Relaxed structures: Mo4S3Te5

One point defect at a time was put into Mo4S3Te5: Te vacancy (site 1 of 5); Mo interstitial. The perfect cell has 24 atoms. Its lattice was held, and the atoms relaxed.

Mo4S3Te5 (Pm), relaxed in rev-vdW-DF2 (VASP):
{"group": "Pm", "cell": {"a": 5.828, "b": 3.389, "c": 13.944, "beta": 92.22}, "sites": [["Mo", "1a", 0.1381, 0, 0.7479], ["Mo", "1a", 0.5367, 0, 0.2566], ["Mo", "1b", 0.0209, 0.5, 0.2584], ["Mo", "1b", 0.639, 0.5, 0.748], ["S", "1a", 0.4617, 0, 0.6446], ["S", "1b", 0.7027, 0.5, 0.3622], ["S", "1b", 0.9808, 0.5, 0.8519], ["Te", "1a", 0.182, 0, 0.1248], ["Te", "1a", 0.2112, 0, 0.3922], ["Te", "1a", 0.4849, 0, 0.8856], ["Te", "1b", 0.6835, 0.5, 0.1185], ["Te", "1b", 0.9585, 0.5, 0.6093]]}

A neutral Te vacancy (site 1 of 5) in Mo4S3Te5 (Pm), 24-atom cell, relaxed in rev-vdW-DF2 (VASP):
23
Lattice="3.3894 -5.828 0.0063 3.3894 5.828 -0.0063 -3.3894 -0.524 13.9338" pbc="T T T"
Te 1.67 -2.875 1.636
Te 1.719 2.953 1.63
S 0 -0.004 2.103
S 3.389 0.026 2.084
Mo 3.389 -3.863 3.538
Mo 1.739 -0.926 3.54
Mo 5.04 -0.926 3.54
Mo 3.389 1.92 3.539
S 1.702 -2.891 4.974
S 1.687 2.937 4.968
Te 0 0.045 5.46
Te 1.7 -1.536 8.444
Te 1.689 4.292 8.437
S 3.389 1.402 8.847
S 0 1.406 8.859
Mo 1.691 -3.509 10.33
Mo 0 -0.503 10.306
Mo 3.389 -0.5 10.312
Mo 1.698 2.319 10.324
Te -1.693 -1.514 12.169
Te 1.693 -1.514 12.169
Te 0 -4.433 12.261
Te 0 1.393 12.25

A neutral Mo interstitial in Mo4S3Te5 (Pm), 24-atom cell, spin-polarized, relaxed in rev-vdW-DF2 (VASP):
25
Lattice="3.3894 -5.828 0.0063 3.3894 5.828 -0.0063 -3.3894 -0.524 13.9338" pbc="T T T"
Mo 1.695 -0.02 0.69
Te 1.695 -2.68 1.404
Te 1.695 2.977 1.481
S -0.114 0.157 2.108
S 3.503 0.157 2.108
Mo 3.38 -3.684 3.487
Mo 1.695 -0.74 3.484
Mo 3.399 2.144 3.481
Mo 5.084 -0.971 3.553
S 1.695 -2.7 4.893
S 1.695 2.994 4.984
Te -0.007 0.175 5.427
Te 3.397 0.175 5.427
Te 1.695 -1.623 8.427
Te 1.695 4.227 8.469
S -0.001 1.365 8.863
S 3.391 1.365 8.863
Mo 0.043 -0.535 10.291
Mo 3.347 -0.535 10.291
Mo 1.695 2.216 10.344
Mo 1.695 -3.58 10.367
Te -1.695 -1.555 12.079
Te 1.695 -1.569 12.179
Te 0.02 -4.538 12.333
Te -0.02 1.29 12.327
